Relaxed structures: ZnS

In ZnS, one Zn atom in 18 was replaced by Al, Ga or In. All runs used one cell of 36 atoms, in which the atoms and the lattice relaxed.

Al substituting for Zn in ZnS (P3m1), 1 in 18, relaxed in PBE (VASP):
{"group": "R3m", "cell": {"a": 11.605, "c": 18.985}, "sites": [["Al", "3a", 0, 0, 0.1121], ["S", "3a", 0, 0, 0.3196], ["S", "3a", 0, 0, 0.6531], ["S", "3a", 0, 0, 0.9901], ["S", "9b", 0.1086, 0.2171, 0.1514], ["S", "9b", 0.1106, 0.2212, 0.8205], ["S", "9b", 0.111, 0.222, 0.4857], ["S", "18c", 0.0009, 0.3341, 0.319], ["Zn", "3a", 0, 0, 0.4447], ["Zn", "3a", 0, 0, 0.7779], ["Zn", "9b", 0.1078, 0.5539, 0.6118], ["Zn", "9b", 0.1105, 0.2209, 0.6104], ["Zn", "9b", 0.1106, 0.2212, 0.2789], ["Zn", "18c", 0.0037, 0.3361, 0.4437]]}

Ga substituting for Zn in ZnS (P3m1), 1 in 18, spin-polarized, relaxed in PBE (VASP):
{"group": "R3m", "cell": {"a": 11.591, "c": 19.011}, "sites": [["Ga", "3a", 0, 0, 0.1115], ["S", "3a", 0, 0, 0.3193], ["S", "3a", 0, 0, 0.653], ["S", "3a", 0, 0, 0.9797], ["S", "9b", 0.1007, 0.5504, 0.8222], ["S", "9b", 0.1102, 0.5551, 0.4849], ["S", "9b", 0.1109, 0.2217, 0.4863], ["S", "18c", 0.0011, 0.3342, 0.6531], ["Zn", "3a", 0, 0, 0.4442], ["Zn", "3a", 0, 0, 0.778], ["Zn", "9b", 0.1089, 0.5545, 0.9464], ["Zn", "9b", 0.1093, 0.5546, 0.6092], ["Zn", "9b", 0.111, 0.2219, 0.611], ["Zn", "18c", 0.0004, 0.3354, 0.1109]]}

In substituting for Zn in ZnS (P3m1), 1 in 18, spin-polarized, relaxed in PBE (VASP):
{"group": "R3m", "cell": {"a": 11.634, "c": 19.11}, "sites": [["In", "3a", 0, 0, 0.1101], ["S", "3a", 0, 0, 0.3195], ["S", "3a", 0, 0, 0.6529], ["S", "3a", 0, 0, 0.972], ["S", "9b", 0.0902, 0.5451, 0.8252], ["S", "9b", 0.1094, 0.5547, 0.4837], ["S", "9b", 0.1108, 0.2216, 0.4865], ["S", "18c", 0.0021, 0.3351, 0.6536], ["Zn", "3a", 0, 0, 0.4445], ["Zn", "3a", 0, 0, 0.778], ["Zn", "9b", 0.1072, 0.5536, 0.6074], ["Zn", "9b", 0.1076, 0.5538, 0.9484], ["Zn", "9b", 0.111, 0.222, 0.6111], ["Zn", "18c", 0.0008, 0.3367, 0.1108]]}
